Relaxed structures: PbSbO2I

In PbSbO2I, a fraction x of the Sb atoms was replaced by As. Every composition used one cell of 10 atoms with 2 of these sites, and the atoms and the lattice relaxed.

PbSbO2I (Cmcm), relaxed in r2SCAN (our DFT code):
{"group": "Cmcm", "cell": {"a": 5.802, "b": 13.759, "c": 5.566}, "sites": [["I", "4c", 0, 0.2439, 0.25], ["O", "8e", 0.2213, 0.5, 0], ["Pb", "4c", 0, 0.1015, 0.75], ["Sb", "4c", 0, 0.4306, 0.75]]}

PbSbO2I (Cmcm), relaxed in vdW-DF3-opt1 (Quantum ESPRESSO):
{"group": "Cmcm", "cell": {"a": 5.765, "b": 13.367, "c": 5.589}, "sites": [["I", "4c", 0, 0.245, 0.25], ["O", "8e", 0.2252, 0.5, 0], ["Pb", "4c", 0, 0.1025, 0.75], ["Sb", "4c", 0, 0.4265, 0.75]]}

PbSbO2I (Cmcm), relaxed in rSCAN (VASP):
{"group": "Cmcm", "cell": {"a": 5.767, "b": 13.691, "c": 5.547}, "sites": [["I", "4c", 0, 0.2439, 0.25], ["O", "8e", 0.2222, 0.5, 0], ["Pb", "4c", 0, 0.1005, 0.75], ["Sb", "4c", 0, 0.4298, 0.75]]}

Pb2SbAsO4I2 (Amm2), unstable to distortion according to a learned potential, relaxed in PBEsol (our DFT code):
{"group": "Amm2", "cell": {"a": 5.437, "b": 5.708, "c": 13.421}, "sites": [["As", "2b", 0.5, 0, 0.4396], ["I", "2a", 0, 0, 0.2461], ["I", "2b", 0.5, 0, 0.7537], ["O", "8f", 0.2582, 0.2187, 0.4981], ["Pb", "2a", 0, 0, 0.8922], ["Pb", "2b", 0.5, 0, 0.1042], ["Sb", "2a", 0, 0, 0.5717]]}

Pb2SbAsO4I2 (Amm2), unstable to distortion according to a learned potential, relaxed in vdW-DF3-opt1 (Quantum ESPRESSO):
{"group": "Amm2", "cell": {"a": 5.48, "b": 5.73, "c": 13.386}, "sites": [["As", "2b", 0.5, 0, 0.4382], ["I", "2a", 0, 0, 0.2462], ["I", "2b", 0.5, 0, 0.7546], ["O", "8f", 0.2573, 0.2201, 0.498], ["Pb", "2a", 0, 0, 0.893], ["Pb", "2b", 0.5, 0, 0.1034], ["Sb", "2a", 0, 0, 0.5724]]}

Pb2SbAsO4I2 (Amm2), unstable to distortion according to a learned potential, relaxed in rSCAN (VASP):
{"group": "Amm2", "cell": {"a": 5.428, "b": 5.733, "c": 13.717}, "sites": [["As", "2b", 0.5, 0, 0.4412], ["I", "2a", 0, 0, 0.2459], ["I", "2b", 0.5, 0, 0.7559], ["O", "8f", 0.2581, 0.2165, 0.4983], ["Pb", "2a", 0, 0, 0.894], ["Pb", "2b", 0.5, 0, 0.1009], ["Sb", "2a", 0, 0, 0.569]]}

PbAsO2I (Cmcm), unstable to distortion according to a learned potential, relaxed in PBEsol (our DFT code):
{"group": "Cmcm", "cell": {"a": 5.693, "b": 13.536, "c": 5.287}, "sites": [["As", "4c", 0, 0.4412, 0.75], ["I", "4c", 0, 0.25, 0.25], ["O", "8e", 0.2135, 0.5, 0], ["Pb", "4c", 0, 0.1091, 0.75]]}

PbAsO2I (Cmcm), unstable to distortion according to a learned potential, relaxed in vdW-DF3-opt1 (Quantum ESPRESSO):
{"group": "Cmcm", "cell": {"a": 5.714, "b": 13.438, "c": 5.348}, "sites": [["As", "4c", 0, 0.4396, 0.75], ["I", "4c", 0, 0.2487, 0.25], ["O", "8e", 0.2154, 0.5, 0], ["Pb", "4c", 0, 0.1081, 0.75]]}

PbAsO2I (Cmcm), unstable to distortion according to a learned potential, relaxed in rSCAN (VASP):
{"group": "Cmcm", "cell": {"a": 5.718, "b": 13.774, "c": 5.283}, "sites": [["As", "4c", 0, 0.4426, 0.75], ["I", "4c", 0, 0.2483, 0.25], ["O", "8e", 0.2114, 0.5, 0], ["Pb", "4c", 0, 0.1065, 0.75]]}
